Crystal record: FeRu2Ni2Cu (C2)

This crystal was derived from Ru3Ni2Cu (C2; itself made from Ni by substitution) by replacing 33.3% of the Ru by Fe in an ordered pattern.

We optimised the atoms and lattice with plane-wave PBEsol in our DFT code, keeping the symmetry. For comparison we relaxed it with the machine-learned potential PET-OMat-S and r2SCAN (our DFT code).

Computing times, on virtual CPUs of a shared AMD EPYC server
Method | k-points | One run
PBEsol (our DFT code) | 10×10×9 | 3 min on 2 CPUs
r2SCAN (our DFT code) | 10×10×9 | 3.1 min on 2 CPUs
v2-sregTM (VASP) | 10×10×9 | not given
PET-OMat-S | n/a | under 1 s on 1 CPU
One run is the wall time to compute the 6-atom cell from scratch, at fixed geometry with those k-points, plus any analysis of its bands, orbitals and charges, which differs between methods.

Bulk FeRu2Ni2Cu was computed with parallel spins. At its relaxed geometry under PBEsol, the lower of two antiparallel starts ends about 45 meV per magnetic atom lower, so the moment, gap and stability given are not the ground state's.

Monoclinic, C2 (No. 5), with a = 4.394 Å, b = 7.622 Å, c = 4.379 Å, β = 107.9°
Ni 2a (0, 0.999, 0), 2b (0, 0.834, 1/2)
Cu 2b (0, 0.499, 1/2)
Fe 2a (0, 0.330, 0)
Ru 2a (0, 0.669, 0), 2b (0, 0.169, 1/2)

At 0 K, PET-OMat-S finds no imaginary vibration in a supercell of 48 atoms. In PBEsol it is unstable against its elements.

Formation energy (eV/atom): PBEsol gives 0.179, PET-OMat-S gives 0.174
Spin moment per atom (μB): PBEsol gives 0.26, r2SCAN gives 1.03
Volume per atom (Å³): PBEsol gives 11.63, PET-OMat-S gives 12.09
Bulk modulus (GPa): PET-OMat-S gives 154

It has no band gap in PBEsol, and the states at the Fermi level are mainly Ru d and Ni d. The hybrid HSE06 in our DFT code has no result, as its electronic state failed the program's own checks. The hybrid HSEsol in our DFT code has no result, as its electronic state failed the program's own checks.